Relaxed structures: Sr2SeH2

In Sr2SeH2, every Sr atom was replaced by Ca or Ba. Each began in the structure of Sr2SeH2, and the atoms and the lattice relaxed within its symmetry.

Sr2SeH2 (I4/mmm), relaxed in PBEsol (Quantum ESPRESSO):
{"group": "I4/mmm", "cell": {"a": 3.916, "c": 12.713}, "sites": [["H", "4d", 0, 0.5, 0.25], ["Se", "2a", 0, 0, 0], ["Sr", "4e", 0, 0, 0.362]]}

Sr2SeH2 (I4/mmm), relaxed in LDA (VASP):
{"group": "I4/mmm", "cell": {"a": 3.877, "c": 12.567}, "sites": [["H", "4d", 0, 0.5, 0.25], ["Se", "2a", 0, 0, 0], ["Sr", "4e", 0, 0, 0.3626]]}

Sr2SeH2 (I4/mmm), relaxed in r2SCAN-L (VASP):
{"group": "I4/mmm", "cell": {"a": 3.953, "c": 12.853}, "sites": [["H", "4d", 0, 0.5, 0.25], ["Se", "2a", 0, 0, 0], ["Sr", "4e", 0, 0, 0.3614]]}

Sr2SeH2 (I4/mmm), relaxed in SCAN (GPAW):
{"group": "I4/mmm", "cell": {"a": 3.958, "c": 12.866}, "sites": [["H", "4d", 0, 0.5, 0.25], ["Se", "2a", 0, 0, 0], ["Sr", "4e", 0, 0, 0.3618]]}

Ca2SeH2 (I4/mmm), relaxed in PBEsol (Quantum ESPRESSO):
{"group": "I4/mmm", "cell": {"a": 3.707, "c": 11.814}, "sites": [["Ca", "4e", 0, 0, 0.3586], ["H", "4d", 0, 0.5, 0.25], ["Se", "2a", 0, 0, 0]]}

Ca2SeH2 (I4/mmm), relaxed in r2SCAN (VASP):
{"group": "I4/mmm", "cell": {"a": 3.749, "c": 11.999}, "sites": [["Ca", "4e", 0, 0, 0.3585], ["H", "4d", 0, 0.5, 0.25], ["Se", "2a", 0, 0, 0]]}

Ca2SeH2 (I4/mmm), relaxed in LDA (VASP):
{"group": "I4/mmm", "cell": {"a": 3.666, "c": 11.652}, "sites": [["Ca", "4e", 0, 0, 0.359], ["H", "4d", 0, 0.5, 0.25], ["Se", "2a", 0, 0, 0]]}

Ca2SeH2 (I4/mmm), relaxed in r2SCAN-L (VASP):
{"group": "I4/mmm", "cell": {"a": 3.728, "c": 11.928}, "sites": [["Ca", "4e", 0, 0, 0.3582], ["H", "4d", 0, 0.5, 0.25], ["Se", "2a", 0, 0, 0]]}

Ca2SeH2 (I4/mmm), relaxed in SCAN (GPAW):
{"group": "I4/mmm", "cell": {"a": 3.74, "c": 11.968}, "sites": [["Ca", "4e", 0, 0, 0.3585], ["H", "4d", 0, 0.5, 0.25], ["Se", "2a", 0, 0, 0]]}

Ba2SeH2 (I4/mmm), relaxed in LDA (VASP):
{"group": "I4/mmm", "cell": {"a": 4.087, "c": 13.417}, "sites": [["Ba", "4e", 0, 0, 0.3675], ["H", "4d", 0, 0.5, 0.25], ["Se", "2a", 0, 0, 0]]}

Ba2SeH2 (I4/mmm), relaxed in r2SCAN-L (VASP):
{"group": "I4/mmm", "cell": {"a": 4.18, "c": 13.746}, "sites": [["Ba", "4e", 0, 0, 0.3656], ["H", "4d", 0, 0.5, 0.25], ["Se", "2a", 0, 0, 0]]}

Ba2SeH2 (I4/mmm), relaxed in SCAN (GPAW):
{"group": "I4/mmm", "cell": {"a": 4.203, "c": 13.841}, "sites": [["Ba", "4e", 0, 0, 0.3659], ["H", "4d", 0, 0.5, 0.25], ["Se", "2a", 0, 0, 0]]}

Ba2SeH2 (I4/mmm), held on the lattice of Sr2SeH2, relaxed in HSE06 (VASP):
{"group": "I4/mmm", "cell": {"a": 3.962, "c": 12.912}, "sites": [["Ba", "4e", 0, 0, 0.3674], ["H", "4d", 0, 0.5, 0.25], ["Se", "2a", 0, 0, 0]]}

Ba2SeH2 (I4/mmm), held on the lattice of Sr2SeH2, relaxed in PBEsol (Quantum ESPRESSO):
{"group": "I4/mmm", "cell": {"a": 3.916, "c": 12.713}, "sites": [["Ba", "4e", 0, 0, 0.3682], ["H", "4d", 0, 0.5, 0.25], ["Se", "2a", 0, 0, 0]]}

Ba2SeH2 (I4/mmm), held on the lattice of Sr2SeH2, relaxed in r2SCAN (VASP):
{"group": "I4/mmm", "cell": {"a": 3.968, "c": 12.899}, "sites": [["Ba", "4e", 0, 0, 0.3675], ["H", "4d", 0, 0.5, 0.25], ["Se", "2a", 0, 0, 0]]}

Ba2SeH2 (I4/mmm), held on the lattice of Sr2SeH2, relaxed in LDA (VASP):
{"group": "I4/mmm", "cell": {"a": 3.877, "c": 12.568}, "sites": [["Ba", "4e", 0, 0, 0.369], ["H", "4d", 0, 0.5, 0.25], ["Se", "2a", 0, 0, 0]]}

Ba2SeH2 (I4/mmm), held on the lattice of Sr2SeH2, relaxed in r2SCAN-L (VASP):
{"group": "I4/mmm", "cell": {"a": 3.953, "c": 12.853}, "sites": [["Ba", "4e", 0, 0, 0.3672], ["H", "4d", 0, 0.5, 0.25], ["Se", "2a", 0, 0, 0]]}

Ba2SeH2 (I4/mmm), held on the lattice of Sr2SeH2, relaxed in SCAN (GPAW):
{"group": "I4/mmm", "cell": {"a": 3.958, "c": 12.866}, "sites": [["Ba", "4e", 0, 0, 0.3674], ["H", "4d", 0, 0.5, 0.25], ["Se", "2a", 0, 0, 0]]}
